Relaxed structures: Pd2Si

One point defect at a time was put into Pd2Si: Pd-on-Si antisite (site 2 of 2); H interstitial. The perfect cell has 27 atoms. Its lattice was held, and the atoms relaxed.

A neutral Pd-on-Si antisite (site 2 of 2) in Pd2Si (P31m), 27-atom cell, relaxed in PBEsol (VASP):
{"group": "R3m", "cell": {"a": 11.208, "c": 10.331}, "sites": [["Pd", "3a", 0, 0, 0.192], ["Pd", "9b", 0.0862, 0.1723, 0.6567], ["Pd", "9b", 0.0881, 0.1762, 0.0034], ["Pd", "9b", 0.1017, 0.2035, 0.3429], ["Pd", "9b", 0.1958, 0.3916, 0.8342], ["Pd", "9b", 0.2022, 0.4044, 0.1593], ["Pd", "9b", 0.2076, 0.4152, 0.5038], ["Si", "3a", 0, 0, 0.4776], ["Si", "3a", 0, 0, 0.8343], ["Si", "18c", 0.0087, 0.3363, 0.6659]]}

A neutral H interstitial in Pd2Si (P31m), 27-atom cell, relaxed in PBEsol (VASP):
28
Lattice="3.2355 5.6041 -3.4438 3.2355 -5.6041 -3.4438 -6.471 0 -3.4438" pbc="T T T"
Si -0.014 0.035 -8.62
Si -0.008 -3.709 -6.851
Si 3.22 -1.848 -6.874
Pd -0.875 -1.45 -6.891
Pd 1.711 0.003 -6.914
Pd -0.82 1.511 -6.874
Si -3.23 1.883 -6.854
Si 0.023 3.698 -6.727
Pd -1.985 -3.391 -5.211
Pd 1.246 -2.184 -5.179
H -4.069 -0.741 -5.152
Si 0.033 0.019 -5.159
Pd -2.519 0.13 -5.159
Pd -2.002 3.4 -5.166
Pd 3.907 0.084 -5.15
Pd 1.353 2.16 -5.132
Si 3.27 -1.901 -3.602
Pd 2.362 -4.101 -3.47
Si -0.028 -3.725 -3.503
Pd -0.893 -1.471 -3.483
Pd -4.755 -0.041 -3.477
Pd 1.727 -0.054 -3.388
Pd -0.834 1.517 -3.438
Pd 2.327 4.148 -3.409
Pd 1.101 -2.315 -1.716
Pd -2.559 0.026 -1.745
Si -0.078 -0.017 -1.724
Pd 1.294 2.18 -1.722
